Computed properties of Sc3MgAg2 (P4/mmm)

This crystal was modelled from Ca3MgAg2 (P4/mmm) by replacing Ca by Sc.

r2SCAN: meta-GGA DFT (our DFT code), gave the structure
HSE06: hybrid DFT (our DFT code), relaxed for itself

Computing times, on virtual CPUs of a shared AMD EPYC server
Method | k-points | One run
r2SCAN (our DFT code) | 11×11×3 | 30 s on 1 CPU
r2SCAN+SOC (our DFT code) | 11×11×3 | 66 s on 1 CPU
MS0 (VASP) | 11×11×3 | not given
HISS (our DFT code) | 9×9×3 | 34 s on 4 CPUs
HSE06 (our DFT code) | 9×9×3 | 40 s on 4 CPUs
One run is the wall time to compute the 6-atom cell from scratch, at fixed geometry with those k-points, plus any analysis of its bands, orbitals and charges, which differs between methods.

The plasma energy is the unscreened one, from the bands' slopes on the Fermi surface, which was sampled on a fine grid of its own, and not on the k-mesh. It is not the plasmon's energy, which is shifted by transitions between bands. Among metals that have been measured, Drude fits to optical data mostly come within 10% of such values for simple and noble metals. They are up to about 40% lower for transition metals and their compounds, and lower still for strongly correlated ones. The mean over directions is a root mean square. The product ρλ of resistivity and mean free path follows from the Fermi surface alone, which was sampled on a fine grid of its own, and not on the k-mesh. It assumes one mean free path λ for all electrons, and gives neither ρ nor λ by itself. The smaller it is, the less resistivity a thin film's or wire's surfaces add. As a guide to real films it is rough: among metals that have been measured, fits to resistivity against thickness match it for some, and are larger for most, at times tenfold. The mean over directions is a harmonic one. HSE06 tends to make a metal's bands too wide and its moments too large, so a GGA is often nearer to measurement.

Property | Method and value
Formation energy (eV/atom) | r2SCAN gives −0.203, HSE06 gives −0.207
Volume per atom (Å³) | r2SCAN gives 21.06, HSE06 gives 21.34
Drude plasma energy (mean over directions), in eV | r2SCAN gives 4.17
Resistivity times mean free path, ρλ (mean over directions), in 10⁻¹⁶ Ω m² | r2SCAN gives 12.5

It has no band gap in r2SCAN, and the states at the Fermi level are mainly Sc d. It has none in HISS or HSE06 either.

At 0 K, PBEsol in our DFT code finds an imaginary vibration in a supercell of 192 atoms, which may only come from too few k-points, though HSE06 finds no imaginary vibration at the zone centre.

data_Sc3MgAg2
_symmetry_space_group_name_H-M 'P4/mmm'
_symmetry_Int_Tables_number 123
_cell_length_a 3.436
_cell_length_b 3.436
_cell_length_c 10.7
_cell_angle_alpha 90
_cell_angle_beta 90
_cell_angle_gamma 90
loop_
_atom_site_label
_atom_site_fract_x
_atom_site_fract_y
_atom_site_fract_z
Mg1 0.5 0.5 0.5
Sc1 0 0 0
Sc2 0 0 0.3163
Ag1 0.5 0.5 0.1644